Orthorhombic Eu2Ru3Ge2Si3 from first principles

The starting structure is that of Tb2Ru3Si5 (Ibam), with Tb replaced by Eu, and the Si on one of its sites replaced by Ge.

VASP relaxed the atoms and the lattice in PBE+U, with PBE PAW potentials (Si, Ge_d, Ru_pv, Eu), a 520 eV cutoff, Gaussian smearing of 0.1 eV, U = 6 eV on Eu f and 5×5×5 k-points along the computed cell's own vectors. The spins are collinear and spin–orbit coupling is left out, so no moment has an orbital part. An atom's moment is the part within a sphere round it, so the atoms' moments needn't add up to the cell's. In a test, a search of spin orders like the one below ended with antiparallel spins for three in four known antiferromagnets, and with parallel ones for seven in eight ferromagnets.

Computing times, on virtual CPUs of a shared Intel Xeon server
Method | k-points | Work | Runs | Total CPU time
PBE+U (VASP) | 5×5×5 | 1 cell of 20 atoms, relaxed | 7 | 68 h
A total includes any relaxation, mostly from another method's geometry, and further runs for band edges, spin states, other properties or references, whose cells and meshes can differ.

The PBE+U formation energy is against the pure elements, each relaxed by the same method, and has no fitted corrections. In a test on known compounds, such values lay typically 0.05 eV per atom from measured enthalpies, and over 0.18 in one case of ten. It doesn't show whether the crystal is stable against other compounds.

Net spin moment of the 20-atom cell: PBE+U gives 0.00 μB
Formation energy: PBE+U gives −0.523 eV/atom
Volume: PBE+U gives 17.84 Å³ per atom

In PBE+U the state given has antiparallel spins that cancel, and no gap or one of under 0.1 eV. Its spins started with sizes of 7 μB on Eu. The crystal was first relaxed from a start with parallel spins, and two other patterns of signs were then tried at that geometry. The lower lay 1 meV per atom of Eu below the first state, so it was relaxed in its turn and is the one given. The first had parallel spins, with a net moment of 28.00 μB for this cell. So small a difference leaves the true order open. The relaxation kept the symmetry of the atoms and their starting spins. Any distortions of under 0.02 Å were then averaged out.

The crystal is orthorhombic (Ibam). Its 20-atom cell in JSON:
{"lattice_angstrom": [[-5.0222, 6.1769, 2.8758], [5.0222, -6.1769, 2.8758], [5.0222, 6.1769, -2.8758]], "species": ["Si", "Si", "Si", "Si", "Si", "Si", "Ge", "Ge", "Ge", "Ge", "Ru", "Ru", "Ru", "Ru", "Ru", "Ru", "Eu", "Eu", "Eu", "Eu"], "fractional": [[0.25, 0.25, 0.0], [0.75, 0.75, 0.0], [0.9592, 0.25, 0.7092], [0.5408, 0.25, 0.2908], [0.0408, 0.75, 0.2908], [0.4592, 0.75, 0.7092], [0.403, 0.1725, 0.5755], [0.903, 0.3275, 0.2306], [0.097, 0.6725, 0.7694], [0.597, 0.8275, 0.4245], [0.8548, 0.0842, 0.939], [0.75, 0.25, 0.5], [0.3548, 0.4158, 0.7706], [0.6452, 0.5842, 0.2294], [0.1452, 0.9158, 0.061], [0.25, 0.75, 0.5], [0.1356, 0.2335, 0.3691], [0.8644, 0.7665, 0.6309], [0.3644, 0.7335, 0.0979], [0.6356, 0.2665, 0.9021]]}

Spin moments in μB, in the same order of atoms:
PBE+U: 0.00 0.00 0.00 0.00 0.00 0.00 0.00 0.00 0.00 0.00 0.03 0.00 −0.03 −0.03 0.03 0.00 6.66 6.66 −6.66 −6.66